Relaxed structures: NaMoSO

Films of NaMoSO with (11-20) faces were cut to different thicknesses. Each has the bulk's composition, and bare surfaces. Indices refer to the conventional cell of the ordered crystal (R3m). The in-plane lattice was held at the bulk's, and all atoms relaxed.

The (11-20) surface of NaMoSO (R3m), 4.6 Å film, relaxed in PBEsol:
12
Lattice="6.8573 -0.0002 0 -1.359 5.1101 0 0 0 16.0527" pbc="T T F"
S 0.426 1.039 5.847
Na 4.229 0.047 5.979
O 4.342 3.712 6.728
Mo 6.004 2.778 6.809
O 5.093 1.389 8.026
Na 2.822 2.372 8.026
S 0.688 4.124 8.026
Mo 5.351 5.068 8.026
Mo 6.004 2.778 9.244
O 4.342 3.712 9.325
Na 4.229 0.047 10.074
S 0.426 1.039 10.205

The (11-20) surface of NaMoSO (R3m), 6.1 Å film, relaxed in PBEsol:
16
Lattice="6.8573 -0.0002 0 -1.359 5.1101 0 0 0 17.5791" pbc="T T F"
S 0.78 1.297 6.047
Na 2.561 4.944 6.056
O 4.412 3.765 6.617
Mo 5.934 2.606 7.032
Na 2.946 2.466 7.791
Mo 6.696 0.043 7.921
S 0.573 3.99 8.027
O 4.948 1.327 8.164
O 4.268 3.882 9.415
S 1.252 1.435 9.552
Mo 6.017 2.598 9.658
Na 2.266 5.022 9.788
Mo 6.613 0.051 10.547
O 5.092 1.21 10.962
Na 3.24 2.389 11.523
S 0.101 3.852 11.532

The (11-20) surface of NaMoSO (R3m), 7.6 Å film, relaxed in PBEsol:
20
Lattice="6.8573 -0.0002 0 -1.359 5.1101 0 0 0 19.1054" pbc="T T F"
S 0.312 1.132 5.679
Na 3.095 5.099 5.702
O 4.215 3.618 6.828
Mo 5.887 2.655 6.939
Na 2.627 2.111 7.497
S 0.705 4.141 7.682
O 4.97 1.199 7.791
Mo 5.371 5.033 7.834
Na 3.96 0.075 9.553
S 0.911 1.369 9.553
Mo -0.533 3.245 9.553
O 4.531 4.098 9.553
O 4.97 1.199 11.314
Mo 5.371 5.033 11.272
S 0.705 4.141 11.424
Na 2.627 2.111 11.609
Mo 5.887 2.655 12.166
O 4.215 3.618 12.278
S 0.312 1.132 13.426
Na 3.095 5.099 13.403
